Relaxed structures: ScNi2

In ScNi2, one Ni atom in 16 was replaced by Fe, Co or Cu. All runs used one cell of 24 atoms, in which the atoms and the lattice relaxed.

Fe substituting for Ni in ScNi2 (Fd-3m), 1 in 16, spin-polarized, relaxed in r2SCAN (VASP):
{"group": "R-3m", "cell": {"a": 9.762, "c": 11.825}, "sites": [["Fe", "3b", 0, 0, 0.5], ["Ni", "9d", 0, 0.5, 0.5], ["Ni", "18f", 0, 0.2489, 0], ["Ni", "18h", 0.0844, 0.1689, 0.6633], ["Sc", "6c", 0, 0, 0.1251], ["Sc", "18h", 0.0055, 0.5028, 0.8747]]}

Fe substituting for Ni in ScNi2 (Fd-3m), 1 in 16, spin-polarized, relaxed in PBEsol (Quantum ESPRESSO):
{"group": "R-3m", "cell": {"a": 9.652, "c": 11.776}, "sites": [["Fe", "3b", 0, 0, 0.5], ["Ni", "9d", 0, 0.5, 0.5], ["Ni", "18f", 0, 0.2493, 0], ["Ni", "18h", 0.0838, 0.1677, 0.6637], ["Sc", "6c", 0, 0, 0.1254], ["Sc", "18h", 0.0031, 0.5015, 0.8748]]}

Co substituting for Ni in ScNi2 (Fd-3m), 1 in 16, relaxed in r2SCAN (VASP):
{"group": "R-3m", "cell": {"a": 9.681, "c": 11.895}, "sites": [["Co", "3b", 0, 0, 0.5], ["Ni", "9d", 0, 0.5, 0.5], ["Ni", "18f", 0, 0.2497, 0], ["Ni", "18h", 0.0832, 0.1664, 0.6656], ["Sc", "6c", 0, 0, 0.1255], ["Sc", "18h", 0.0005, 0.5003, 0.125]]}

Co substituting for Ni in ScNi2 (Fd-3m), 1 in 16, relaxed in PBEsol (Quantum ESPRESSO):
{"group": "R-3m", "cell": {"a": 9.617, "c": 11.81}, "sites": [["Co", "3b", 0, 0, 0.5], ["Ni", "9d", 0, 0.5, 0.5], ["Ni", "18f", 0, 0.2497, 0], ["Ni", "18h", 0.0832, 0.1664, 0.6656], ["Sc", "6c", 0, 0, 0.1255], ["Sc", "18h", 0.0006, 0.5003, 0.125]]}

Cu substituting for Ni in ScNi2 (Fd-3m), 1 in 16, relaxed in r2SCAN (VASP):
{"group": "R-3m", "cell": {"a": 9.733, "c": 11.856}, "sites": [["Cu", "3b", 0, 0, 0.5], ["Ni", "9d", 0, 0.5, 0.5], ["Ni", "18f", 0, 0.2501, 0], ["Ni", "18h", 0.0838, 0.1676, 0.6672], ["Sc", "6c", 0, 0, 0.1242], ["Sc", "18h", 0.0026, 0.5013, 0.875]]}
